Crystal record: ScPt2Cu (P4/mmm)

This crystal was derived from ScPt2Ag (P4/mmm) by replacing Ag by Hg, then replacing Hg by Cu.

Method
Structure relaxed by r2SCAN in the program VASP. Relaxed separately: PBEsol (GPAW), the machine-learned potential PET-OMAD-S and vdW-DF3-opt2 (Quantum ESPRESSO).

Computing times, on virtual CPUs of a shared Intel Xeon server
Method | k-points | One run
r2SCAN (VASP) | 10×10×10 | not given
PBEsol (GPAW) | 10×10×10 | 2.2 min on 2 CPUs
vdW-DF3-opt2 (Quantum ESPRESSO) | 10×10×10 | not given
PET-OMAD-S | n/a | under 1 s on 1 CPU
One run is the wall time to compute the 4-atom cell from scratch, at fixed geometry with those k-points, plus any analysis of its bands, orbitals and charges, which differs between methods.

Optical values are for the mean permittivity over polarisations, from direct transitions, broadened by 0.1 eV or more, and lack excitons, local fields and phonons. They have a k-mesh of their own (24×24×24), which can leave them a few per cent off. Free electrons have Gaussian fillings of 0.2 eV here, and an assumed damping of 0.1 eV. In tests on known metals, the reflectance of orange or red light was typically 5 points off, but up to 30 in coloured ones such as copper and gold. In tests on known crystals, the index and extinction at 193 nm were typically 0.1 off, and at times 0.6. The Fermi velocity is from interpolated bands, which at times puts it 10 to 20% too low. The density of states is a broadened average over interpolated bands, and can be 20% or more from the value at the Fermi level itself.

Structure
data_ScPt2Cu
_symmetry_space_group_name_H-M 'P4/mmm'
_symmetry_Int_Tables_number 123
_cell_length_a 4.032
_cell_length_b 4.032
_cell_length_c 3.72
_cell_angle_alpha 90
_cell_angle_beta 90
_cell_angle_gamma 90
loop_
_atom_site_label
_atom_site_fract_x
_atom_site_fract_y
_atom_site_fract_z
Sc1 0 0 0
Cu1 0.5 0.5 0
Pt1 0 0.5 0.5

Properties
Property | r2SCAN | PBEsol | PET-OMAD-S | vdW-DF3-opt2
Formation energy (eV/atom) | −0.960 | −0.895 | −0.901 | n/a
Volume per atom (Å³) | 15.12 | 14.81 | 14.77 | 14.99
Reflectance at 589 nm (%) | 61.4 | 61.7 | n/a | n/a
Refractive index at 589 nm | 3.98 | 3.86 | n/a | n/a
Extinction coefficient at 193 nm | 2.17 | 1.98 | n/a | n/a
Bulk modulus (GPa) | n/a | n/a | 177 | n/a
Density of states at E_F (states/eV per atom) | 0.17 | 0.17 | n/a | 0.17
Mean Fermi velocity (10⁵ m/s) | 5.7 | 5.1 | n/a | 5.2

It has no band gap in r2SCAN.

Stability
At 0 K, PET-OMAD-S finds no imaginary vibration in a supercell of 32 atoms.